Relaxed structures: TiSiC2

Biaxial strain was applied to TiSiC2 in the (0001) plane. Positive strain is tensile. Indices refer to the conventional cell of the ordered crystal (P3m1). The atoms and the rest of the lattice relaxed, so that the only stress is the imposed one.

TiSiC2 (P3m1), -0.8% biaxial strain in the (0001) plane, relaxed in PBEsol (Quantum ESPRESSO):
{"group": "P3m1", "cell": {"a": 3.178, "c": 20.944}, "sites": [["C", "1a", 0, 0, 0.365], ["C", "1a", 0, 0, 0.8806], ["C", "1b", "1/3", "2/3", 0.1299], ["C", "1b", "1/3", "2/3", 0.6319], ["C", "1c", "2/3", "1/3", 0.2471], ["C", "1c", "2/3", "1/3", 0.4991], ["C", "1c", "2/3", "1/3", 0.7473], ["C", "1c", "2/3", "1/3", 0.9962], ["Si", "1a", 0, 0, 0.9701], ["Si", "1b", "1/3", "2/3", 0.2192], ["Si", "1b", "1/3", "2/3", 0.7212], ["Si", "1c", "2/3", "1/3", 0.3393], ["Ti", "1a", 0, 0, 0.4647], ["Ti", "1c", "2/3", "1/3", 0.0961], ["Ti", "1c", "2/3", "1/3", 0.5971], ["Ti", "1c", "2/3", "1/3", 0.8471]]}

TiSiC2 (P3m1), +0.8% biaxial strain in the (0001) plane, relaxed in PBEsol (Quantum ESPRESSO):
{"group": "P3m1", "cell": {"a": 3.229, "c": 20.666}, "sites": [["C", "1a", 0, 0, 0.3654], ["C", "1a", 0, 0, 0.8793], ["C", "1b", "1/3", "2/3", 0.1284], ["C", "1b", "1/3", "2/3", 0.6311], ["C", "1c", "2/3", "1/3", 0.2465], ["C", "1c", "2/3", "1/3", 0.4991], ["C", "1c", "2/3", "1/3", 0.747], ["C", "1c", "2/3", "1/3", 0.9955], ["Si", "1a", 0, 0, 0.9698], ["Si", "1b", "1/3", "2/3", 0.2189], ["Si", "1b", "1/3", "2/3", 0.7214], ["Si", "1c", "2/3", "1/3", 0.3401], ["Ti", "1a", 0, 0, 0.4663], ["Ti", "1c", "2/3", "1/3", 0.0967], ["Ti", "1c", "2/3", "1/3", 0.5985], ["Ti", "1c", "2/3", "1/3", 0.848]]}

TiSiC2 (P3m1), +1.6% biaxial strain in the (0001) plane, relaxed in PBEsol (Quantum ESPRESSO):
{"group": "P3m1", "cell": {"a": 3.255, "c": 20.519}, "sites": [["C", "1a", 0, 0, 0.3655], ["C", "1a", 0, 0, 0.8786], ["C", "1b", "1/3", "2/3", 0.1276], ["C", "1b", "1/3", "2/3", 0.6307], ["C", "1c", "2/3", "1/3", 0.2462], ["C", "1c", "2/3", "1/3", 0.4992], ["C", "1c", "2/3", "1/3", 0.7468], ["C", "1c", "2/3", "1/3", 0.9951], ["Si", "1a", 0, 0, 0.9697], ["Si", "1b", "1/3", "2/3", 0.2186], ["Si", "1b", "1/3", "2/3", 0.7215], ["Si", "1c", "2/3", "1/3", 0.3406], ["Ti", "1a", 0, 0, 0.4671], ["Ti", "1c", "2/3", "1/3", 0.0969], ["Ti", "1c", "2/3", "1/3", 0.5994], ["Ti", "1c", "2/3", "1/3", 0.8485]]}

TiSiC2 (P3m1), +1.6% biaxial strain in the (0001) plane, other dimensions held, relaxed in PBEsol (Quantum ESPRESSO):
{"group": "P3m1", "cell": {"a": 3.255, "c": 20.806}, "sites": [["C", "1a", 0, 0, 0.3655], ["C", "1a", 0, 0, 0.8793], ["C", "1b", "1/3", "2/3", 0.1284], ["C", "1b", "1/3", "2/3", 0.631], ["C", "1c", "2/3", "1/3", 0.2465], ["C", "1c", "2/3", "1/3", 0.4992], ["C", "1c", "2/3", "1/3", 0.747], ["C", "1c", "2/3", "1/3", 0.9956], ["Si", "1a", 0, 0, 0.9696], ["Si", "1b", "1/3", "2/3", 0.2187], ["Si", "1b", "1/3", "2/3", 0.7212], ["Si", "1c", "2/3", "1/3", 0.3401], ["Ti", "1a", 0, 0, 0.4665], ["Ti", "1c", "2/3", "1/3", 0.0967], ["Ti", "1c", "2/3", "1/3", 0.5986], ["Ti", "1c", "2/3", "1/3", 0.8481]]}
